Crystal record: SrCa3Au4P4 (C2/m)

This crystal was derived from SrAuP (P63/mmc) by replacing 75% of the Sr by Ca in an ordered pattern.

Method
Structure relaxed by r2SCAN in a DFT program. Relaxed separately: PBEsol and the machine-learned potential PET-OMat-S.

Computing times, on virtual CPUs of a shared AMD EPYC server
Method | k-points | One run
r2SCAN | 6×6×6 | 2.3 min on 1 CPU
PBEsol | 6×6×6 | 85 s on 1 CPU
r2SCAN+SOC | 6×6×6 | 2.8 min on 4 CPUs
HSE06 | 4×4×4 | 78 s on 4 CPUs
PET-OMat-S | n/a | under 1 s on 1 CPU
One run is the wall time to compute the 12-atom cell from scratch, at fixed geometry with those k-points, plus any analysis of its bands, orbitals and charges, which differs between methods. Semilocal runs correct the energies, forces and stresses of HSE06 for a coarse k-mesh, and a single run's time leaves them out.

The formation energy's elemental references include orthorhombic P.

Structure
The crystal is monoclinic (C2/m). Its primitive cell in extended XYZ format, in Å:
12
Lattice="-4.2849 0 0 0 7.421 -0.001 2.1425 -3.7094 -8.0731" pbc="T T T"
P -2.142 6.174 -1.97
P 0 2.482 -1.995
P 0 -2.481 -6.079
P -2.142 1.248 -6.104
Ca -2.142 3.693 -8.072
Ca -2.142 3.729 -0.003
Ca -2.142 3.711 -4.037
Sr 0 0.001 -4.037
Au -2.142 -1.255 -6.137
Au 0 2.491 -6.103
Au 0 4.931 -1.971
Au -2.142 1.256 -1.936

Stability
At 0 K, r2SCAN finds no imaginary vibration at the zone centre. Its r2SCAN energy of mixing from SrAuP and CaAuP in the P63/mmc structure is +5 meV/atom.

Properties
Formation energy (eV/atom): r2SCAN gives −1.019, PBEsol gives −0.933, PET-OMat-S gives −0.896
Volume per atom (Å³): r2SCAN gives 21.39, PBEsol gives 20.81, PET-OMat-S gives 21.80
Bulk modulus (GPa): PBEsol gives 76, PET-OMat-S gives 68
Shear modulus (GPa): PBEsol gives 38, PET-OMat-S gives 33
Debye temperature from elasticity (K): PBEsol gives 273, PET-OMat-S gives 255

It has no band gap in r2SCAN. It has none in HSE06 either.